Relaxed structures: ZrTa2N

In ZrTa2N, one N atom in 8 was replaced by B, C or O. All runs used one cell of 32 atoms, in which the atoms and the lattice relaxed.

B substituting for N in ZrTa2N (P4/nmm), 1 in 8, relaxed in r2SCAN:
{"group": "I4mm", "cell": {"a": 6.661, "c": 22.442}, "sites": [["B", "2a", 0, 0, 0.4492], ["N", "2a", 0, 0, 0.9492], ["N", "4b", 0, 0.5, 0.4495], ["N", "8c", 0.2485, 0.2485, 0.0507], ["Ta", "2a", 0, 0, 0.212], ["Ta", "2a", 0, 0, 0.3527], ["Ta", "2a", 0, 0, 0.7138], ["Ta", "2a", 0, 0, 0.8555], ["Ta", "4b", 0, 0.5, 0.2128], ["Ta", "4b", 0, 0.5, 0.3562], ["Ta", "8c", 0.2487, 0.2487, 0.7857], ["Ta", "8c", 0.2495, 0.2495, 0.1439], ["Zr", "2a", 0, 0, 0.0503], ["Zr", "2a", 0, 0, 0.5523], ["Zr", "4b", 0, 0.5, 0.0496], ["Zr", "8c", 0.2492, 0.2492, 0.9519]]}

B substituting for N in ZrTa2N (P4/nmm), 1 in 8, relaxed in PBEsol:
{"group": "I4mm", "cell": {"a": 6.594, "c": 22.388}, "sites": [["B", "2a", 0, 0, 0.4492], ["N", "2a", 0, 0, 0.9492], ["N", "4b", 0, 0.5, 0.4497], ["N", "8c", 0.2489, 0.2489, 0.0506], ["Ta", "2a", 0, 0, 0.2122], ["Ta", "2a", 0, 0, 0.353], ["Ta", "2a", 0, 0, 0.7138], ["Ta", "2a", 0, 0, 0.8557], ["Ta", "4b", 0, 0.5, 0.213], ["Ta", "4b", 0, 0.5, 0.3567], ["Ta", "8c", 0.2488, 0.2488, 0.7856], ["Ta", "8c", 0.2494, 0.2494, 0.1436], ["Zr", "2a", 0, 0, 0.0497], ["Zr", "2a", 0, 0, 0.5523], ["Zr", "4b", 0, 0.5, 0.0489], ["Zr", "8c", 0.2484, 0.2484, 0.9523]]}

B substituting for N in ZrTa2N (P4/nmm), 1 in 8, relaxed in HSE06:
{"group": "I4mm", "cell": {"a": 6.643, "c": 22.481}, "sites": [["B", "2a", 0, 0, 0.4493], ["N", "2a", 0, 0, 0.9487], ["N", "4b", 0, 0.5, 0.4492], ["N", "8c", 0.2486, 0.2486, 0.051], ["Ta", "2a", 0, 0, 0.212], ["Ta", "2a", 0, 0, 0.3533], ["Ta", "2a", 0, 0, 0.7137], ["Ta", "2a", 0, 0, 0.8557], ["Ta", "4b", 0, 0.5, 0.2126], ["Ta", "4b", 0, 0.5, 0.3566], ["Ta", "8c", 0.2489, 0.2489, 0.7855], ["Ta", "8c", 0.2492, 0.2492, 0.1436], ["Zr", "2a", 0, 0, 0.0493], ["Zr", "2a", 0, 0, 0.5519], ["Zr", "4b", 0, 0.5, 0.0488], ["Zr", "8c", 0.2492, 0.2492, 0.9528]]}

C substituting for N in ZrTa2N (P4/nmm), 1 in 8, relaxed in r2SCAN:
{"group": "I4mm", "cell": {"a": 6.651, "c": 22.378}, "sites": [["C", "2a", 0, 0, 0.4495], ["N", "2a", 0, 0, 0.9494], ["N", "4b", 0, 0.5, 0.4496], ["N", "8c", 0.2495, 0.2495, 0.0504], ["Ta", "2a", 0, 0, 0.2128], ["Ta", "2a", 0, 0, 0.3552], ["Ta", "2a", 0, 0, 0.7134], ["Ta", "2a", 0, 0, 0.856], ["Ta", "4b", 0, 0.5, 0.2131], ["Ta", "4b", 0, 0.5, 0.3561], ["Ta", "8c", 0.2493, 0.2493, 0.7863], ["Ta", "8c", 0.2496, 0.2496, 0.1439], ["Zr", "2a", 0, 0, 0.0496], ["Zr", "2a", 0, 0, 0.55], ["Zr", "4b", 0, 0.5, 0.0494], ["Zr", "8c", 0.2489, 0.2489, 0.4513]]}

C substituting for N in ZrTa2N (P4/nmm), 1 in 8, relaxed in PBEsol:
{"group": "I4mm", "cell": {"a": 6.584, "c": 22.326}, "sites": [["C", "2a", 0, 0, 0.4495], ["N", "2a", 0, 0, 0.9495], ["N", "4b", 0, 0.5, 0.4497], ["N", "8c", 0.2497, 0.2497, 0.0503], ["Ta", "2a", 0, 0, 0.213], ["Ta", "2a", 0, 0, 0.3555], ["Ta", "2a", 0, 0, 0.7134], ["Ta", "2a", 0, 0, 0.8563], ["Ta", "4b", 0, 0.5, 0.2133], ["Ta", "4b", 0, 0.5, 0.3564], ["Ta", "8c", 0.2494, 0.2494, 0.7863], ["Ta", "8c", 0.2496, 0.2496, 0.1436], ["Zr", "2a", 0, 0, 0.049], ["Zr", "2a", 0, 0, 0.5497], ["Zr", "4b", 0, 0.5, 0.0488], ["Zr", "8c", 0.2494, 0.2494, 0.4518]]}

C substituting for N in ZrTa2N (P4/nmm), 1 in 8, relaxed in HSE06:
{"group": "I4mm", "cell": {"a": 6.634, "c": 22.401}, "sites": [["C", "2a", 0, 0, 0.4494], ["N", "2a", 0, 0, 0.9491], ["N", "4b", 0, 0.5, 0.4493], ["N", "8c", 0.2495, 0.2495, 0.0507], ["Ta", "2a", 0, 0, 0.2128], ["Ta", "2a", 0, 0, 0.3556], ["Ta", "2a", 0, 0, 0.7133], ["Ta", "2a", 0, 0, 0.8563], ["Ta", "4b", 0, 0.5, 0.213], ["Ta", "4b", 0, 0.5, 0.3565], ["Ta", "8c", 0.2494, 0.2494, 0.7863], ["Ta", "8c", 0.2495, 0.2495, 0.1435], ["Zr", "2a", 0, 0, 0.0487], ["Zr", "2a", 0, 0, 0.5495], ["Zr", "4b", 0, 0.5, 0.0486], ["Zr", "8c", 0.2489, 0.2489, 0.4522]]}

O substituting for N in ZrTa2N (P4/nmm), 1 in 8, relaxed in r2SCAN:
{"group": "I4mm", "cell": {"a": 6.642, "c": 22.317}, "sites": [["N", "2a", 0, 0, 0.9504], ["N", "4b", 0, 0.5, 0.4502], ["N", "8c", 0.2499, 0.2499, 0.0495], ["O", "2a", 0, 0, 0.4518], ["Ta", "2a", 0, 0, 0.213], ["Ta", "2a", 0, 0, 0.3549], ["Ta", "2a", 0, 0, 0.7135], ["Ta", "2a", 0, 0, 0.8552], ["Ta", "4b", 0, 0.5, 0.2131], ["Ta", "4b", 0, 0.5, 0.3563], ["Ta", "8c", 0.2495, 0.2495, 0.287], ["Ta", "8c", 0.2495, 0.2495, 0.6437], ["Zr", "2a", 0, 0, 0.0496], ["Zr", "2a", 0, 0, 0.5537], ["Zr", "4b", 0, 0.5, 0.0494], ["Zr", "8c", 0.2455, 0.2455, 0.9497]]}

O substituting for N in ZrTa2N (P4/nmm), 1 in 8, relaxed in PBEsol:
{"group": "I4mm", "cell": {"a": 6.572, "c": 22.29}, "sites": [["N", "2a", 0, 0, 0.9504], ["N", "4b", 0, 0.5, 0.4501], ["N", "8c", 0.2497, 0.2497, 0.0497], ["O", "2a", 0, 0, 0.4516], ["Ta", "2a", 0, 0, 0.2131], ["Ta", "2a", 0, 0, 0.3553], ["Ta", "2a", 0, 0, 0.7135], ["Ta", "2a", 0, 0, 0.8558], ["Ta", "4b", 0, 0.5, 0.2132], ["Ta", "4b", 0, 0.5, 0.3566], ["Ta", "8c", 0.2494, 0.2494, 0.6435], ["Ta", "8c", 0.2495, 0.2495, 0.2867], ["Zr", "2a", 0, 0, 0.0491], ["Zr", "2a", 0, 0, 0.5522], ["Zr", "4b", 0, 0.5, 0.0487], ["Zr", "8c", 0.2461, 0.2461, 0.9505]]}

O substituting for N in ZrTa2N (P4/nmm), 1 in 8, relaxed in HSE06:
{"group": "I4mm", "cell": {"a": 6.631, "c": 22.311}, "sites": [["N", "2a", 0, 0, 0.9499], ["N", "4b", 0, 0.5, 0.4497], ["N", "8c", 0.2497, 0.2497, 0.0501], ["O", "2a", 0, 0, 0.4504], ["Ta", "2a", 0, 0, 0.2135], ["Ta", "2a", 0, 0, 0.3549], ["Ta", "2a", 0, 0, 0.7134], ["Ta", "2a", 0, 0, 0.8557], ["Ta", "4b", 0, 0.5, 0.2131], ["Ta", "4b", 0, 0.5, 0.3567], ["Ta", "8c", 0.2495, 0.2495, 0.6433], ["Ta", "8c", 0.2497, 0.2497, 0.2872], ["Zr", "2a", 0, 0, 0.0486], ["Zr", "2a", 0, 0, 0.5516], ["Zr", "4b", 0, 0.5, 0.0484], ["Zr", "8c", 0.2455, 0.2455, 0.9509]]}
